Relaxed structures: AgSeF5

One point defect at a time was put into AgSeF5: Se vacancy; Se-on-Ag antisite; H interstitial. The perfect cell has 28 atoms. Its lattice was held, and the atoms relaxed.

A neutral Se-on-Ag antisite in AgSeF5 (Cc), 28-atom cell, spin-polarized, relaxed in PBEsol:
28
Lattice="0 6.6113 0 8.2808 0 0.0356 -1.3327 3.3057 -8.1483" pbc="T T T"
F 5.329 6.421 -7.676
F -0.732 7.349 -7.683
F 0.92 3.17 -7.521
F 3.216 3.894 -7.516
F 7.191 5.217 -6.405
F 6.018 8.816 -6.392
F 1.799 5.483 -6.261
Se 6.523 6.925 -6.311
Se 2.157 3.582 -6.171
F 2.776 8.461 -6.221
F -0.307 7.417 -5.308
F 3.636 4.036 -5.138
Ag 5.519 2.995 -4.194
Ag 1.469 6.385 -4.078
F -0.472 3.358 -3.663
F 3.79 6.839 -3.66
F 1.777 2.472 -3.58
F 6.128 6.22 -3.545
F 4.661 4.553 -2.542
F 1.43 4.603 -2.4
F 0.25 1.026 -2.347
Se 0.704 2.904 -2.273
Se 4.971 6.41 -2.266
F 5.5 1.591 -2.233
F 2.112 2.377 -1.195
F 6.389 5.951 -1.147
Ag 0 0.256 -0.07
Se 4.193 3.512 -0.097
